Relaxed structures: TiGe2

The crystal structure of TiGe2 was changed from Fddd to AlB2 type or MoSi2 type. The composition was held, and the atoms and the lattice relaxed within each structure's symmetry.

TiGe2 (I4/mmm), unstable to distortion according to a learned potential, relaxed in PBE (VASP):
{"group": "I4/mmm", "cell": {"a": 3.374, "c": 8.651}, "sites": [["Ge", "4e", 0, 0, 0.3375], ["Ti", "2a", 0, 0, 0]]}
